Relaxed structures: PbTe

In PbTe, every Pb atom was replaced by Ge, Cd or Sn. Each began in the structure of PbTe, and the atoms and the lattice relaxed within its symmetry.

PbTe (I4/mmm), unstable to distortion according to a learned potential, relaxed in r2SCAN+rVV10 (our DFT code):
{"group": "I4/mmm", "cell": {"a": 4.616, "c": 13.644}, "sites": [["Pb", "4e", 0, 0, 0.1413], ["Te", "4e", 0, 0, 0.3598]]}

PbTe (I4/mmm), unstable to distortion according to a learned potential, relaxed in rVV10 (our DFT code):
{"group": "I4/mmm", "cell": {"a": 4.683, "c": 13.588}, "sites": [["Pb", "4e", 0, 0, 0.1375], ["Te", "4e", 0, 0, 0.3623]]}

PbTe (I4/mmm), unstable to distortion according to a learned potential, relaxed in LDA (VASP):
{"group": "I4/mmm", "cell": {"a": 4.531, "c": 13.069}, "sites": [["Pb", "4e", 0, 0, 0.1332], ["Te", "4e", 0, 0, 0.3623]]}

PbTe (I4/mmm), unstable to distortion according to a learned potential, relaxed in SCAN+rVV10 (VASP):
{"group": "I4/mmm", "cell": {"a": 4.6, "c": 13.491}, "sites": [["Pb", "4e", 0, 0, 0.1406], ["Te", "4e", 0, 0, 0.3613]]}

GeTe (I4/mmm), unstable to distortion according to a learned potential, relaxed in r2SCAN+rVV10 (our DFT code):
{"group": "I4/mmm", "cell": {"a": 4.197, "c": 12.06}, "sites": [["Ge", "4e", 0, 0, 0.128], ["Te", "4e", 0, 0, 0.3584]]}

GeTe (I4/mmm), unstable to distortion according to a learned potential, relaxed in rVV10 (our DFT code):
{"group": "I4/mmm", "cell": {"a": 4.329, "c": 12.464}, "sites": [["Ge", "4e", 0, 0, 0.1321], ["Te", "4e", 0, 0, 0.3577]]}

GeTe (I4/mmm), unstable to distortion according to a learned potential, relaxed in LDA (VASP):
{"group": "I4/mmm", "cell": {"a": 4.138, "c": 11.846}, "sites": [["Ge", "4e", 0, 0, 0.1243], ["Te", "4e", 0, 0, 0.3602]]}

GeTe (I4/mmm), unstable to distortion according to a learned potential, relaxed in SCAN+rVV10 (VASP):
{"group": "I4/mmm", "cell": {"a": 4.15, "c": 11.837}, "sites": [["Ge", "4e", 0, 0, 0.1236], ["Te", "4e", 0, 0, 0.3616]]}

CdTe (I4/mmm), unstable to distortion according to a learned potential, relaxed in r2SCAN+rVV10 (our DFT code):
{"group": "I4/mmm", "cell": {"a": 4.137, "c": 14.897}, "sites": [["Cd", "4e", 0, 0, 0.1739], ["Te", "4e", 0, 0, 0.3696]]}

CdTe (I4/mmm), unstable to distortion according to a learned potential, relaxed in rVV10 (our DFT code):
{"group": "I4/mmm", "cell": {"a": 4.241, "c": 14.287}, "sites": [["Cd", "4e", 0, 0, 0.1649], ["Te", "4e", 0, 0, 0.3743]]}

CdTe (I4/mmm), unstable to distortion according to a learned potential, relaxed in LDA (VASP):
{"group": "I4/mmm", "cell": {"a": 4.073, "c": 14.158}, "sites": [["Cd", "4e", 0, 0, 0.17], ["Te", "4e", 0, 0, 0.3745]]}

CdTe (I4/mmm), unstable to distortion according to a learned potential, relaxed in SCAN+rVV10 (VASP):
{"group": "I4/mmm", "cell": {"a": 4.121, "c": 14.936}, "sites": [["Cd", "4e", 0, 0, 0.1757], ["Te", "4e", 0, 0, 0.3705]]}

SnTe (I4/mmm), relaxed in r2SCAN+rVV10 (our DFT code):
{"group": "I4/mmm", "cell": {"a": 4.481, "c": 13.063}, "sites": [["Sn", "4e", 0, 0, 0.1327], ["Te", "4e", 0, 0, 0.3573]]}

SnTe (I4/mmm), relaxed in rVV10 (our DFT code):
{"group": "I4/mmm", "cell": {"a": 4.582, "c": 13.242}, "sites": [["Sn", "4e", 0, 0, 0.1334], ["Te", "4e", 0, 0, 0.3595]]}

SnTe (I4/mmm), relaxed in LDA (VASP):
{"group": "I4/mmm", "cell": {"a": 4.398, "c": 12.674}, "sites": [["Sn", "4e", 0, 0, 0.1286], ["Te", "4e", 0, 0, 0.3622]]}

SnTe (I4/mmm), relaxed in SCAN+rVV10 (VASP):
{"group": "I4/mmm", "cell": {"a": 4.472, "c": 12.96}, "sites": [["Sn", "4e", 0, 0, 0.1327], ["Te", "4e", 0, 0, 0.3593]]}

SnTe (I4/mmm), held on the lattice of PbTe, relaxed in r2SCAN+rVV10 (our DFT code):
{"group": "I4/mmm", "cell": {"a": 4.616, "c": 13.644}, "sites": [["Sn", "4e", 0, 0, 0.1442], ["Te", "4e", 0, 0, 0.3561]]}

SnTe (I4/mmm), held on the lattice of PbTe, relaxed in rVV10 (our DFT code):
{"group": "I4/mmm", "cell": {"a": 4.683, "c": 13.591}, "sites": [["Sn", "4e", 0, 0, 0.1404], ["Te", "4e", 0, 0, 0.3589]]}

SnTe (I4/mmm), held on the lattice of PbTe, relaxed in LDA (VASP):
{"group": "I4/mmm", "cell": {"a": 4.531, "c": 13.069}, "sites": [["Sn", "4e", 0, 0, 0.1349], ["Te", "4e", 0, 0, 0.3588]]}

SnTe (I4/mmm), held on the lattice of PbTe, relaxed in SCAN+rVV10 (VASP):
{"group": "I4/mmm", "cell": {"a": 4.6, "c": 13.496}, "sites": [["Sn", "4e", 0, 0, 0.1425], ["Te", "4e", 0, 0, 0.3577]]}
